Relaxed structures: HfTe2

The amount of Lu in HfTe2 was varied, by putting it in place of one Hf atom in cells of 27 and 12 atoms. In each cell the atoms and the lattice relaxed.

Lu substituting for Hf in HfTe2 (P-3m1), 11.1% Lu, relaxed in r2SCAN+D3(BJ) (VASP):
{"group": "R-3m", "cell": {"a": 11.971, "c": 20.135}, "sites": [["Hf", "6c", 0, 0, 0.3331], ["Hf", "18f", 0, 0.3323, 0], ["Lu", "3a", 0, 0, 0], ["Te", "18h", 0.1033, 0.5517, 0.5791], ["Te", "18h", 0.1109, 0.2219, 0.5804], ["Te", "18h", 0.111, 0.2221, 0.2476]]}

Lu substituting for Hf in HfTe2 (P-3m1), 11.1% Lu, relaxed in PBE+D3(BJ) (VASP):
{"group": "R-3m", "cell": {"a": 11.755, "c": 19.648}, "sites": [["Hf", "6c", 0, 0, 0.3332], ["Hf", "18f", 0, 0.333, 0], ["Lu", "3a", 0, 0, 0], ["Te", "18h", 0.1041, 0.552, 0.575], ["Te", "18h", 0.111, 0.2219, 0.2431], ["Te", "18h", 0.111, 0.222, 0.5762]]}

Lu substituting for Hf in HfTe2 (P-3m1), 11.1% Lu, relaxed in rev-vdW-DF2 (CP2K):
{"group": "R-3m", "cell": {"a": 11.987, "c": 20.268}, "sites": [["Hf", "6c", 0, 0, 0.3329], ["Hf", "18f", 0, 0.332, 0], ["Lu", "3a", 0, 0, 0], ["Te", "18h", 0.1043, 0.5521, 0.5783], ["Te", "18h", 0.1109, 0.2218, 0.5796], ["Te", "18h", 0.111, 0.5555, 0.9134]]}

Lu substituting for Hf in HfTe2 (P-3m1), 25% Lu, relaxed in r2SCAN+D3(BJ) (VASP):
{"group": "C2/m", "cell": {"a": 13.38, "b": 8.024, "c": 9.639, "beta": 133.85}, "sites": [["Hf", "2b", 0, 0.5, 0], ["Hf", "4f", 0.25, 0.25, 0.5], ["Lu", "2a", 0, 0, 0], ["Te", "4i", 0.1979, 0.5, 0.6568], ["Te", "4i", 0.2042, 0, 0.6671], ["Te", "8j", 0.0447, 0.2577, 0.8277]]}

Lu substituting for Hf in HfTe2 (P-3m1), 25% Lu, relaxed in PBE+D3(BJ) (VASP):
{"group": "C2/m", "cell": {"a": 13.098, "b": 7.893, "c": 9.457, "beta": 133.71}, "sites": [["Hf", "2b", 0, 0.5, 0], ["Hf", "4f", 0.25, 0.25, 0.5], ["Lu", "2a", 0, 0, 0], ["Te", "4i", 0.1925, 0.5, 0.6577], ["Te", "4i", 0.1984, 0, 0.6671], ["Te", "8j", 0.0508, 0.257, 0.8281]]}

Lu substituting for Hf in HfTe2 (P-3m1), 25% Lu, relaxed in rev-vdW-DF2 (CP2K):
{"group": "C2/m", "cell": {"a": 13.491, "b": 8.034, "c": 9.683, "beta": 134.07}, "sites": [["Hf", "2b", 0, 0.5, 0], ["Hf", "4f", 0.25, 0.25, 0.5], ["Lu", "2a", 0, 0, 0], ["Te", "4i", 0.0363, 0.5, 0.3337], ["Te", "4i", 0.0399, 0, 0.3429], ["Te", "8j", 0.2172, 0.2568, 0.1707]]}
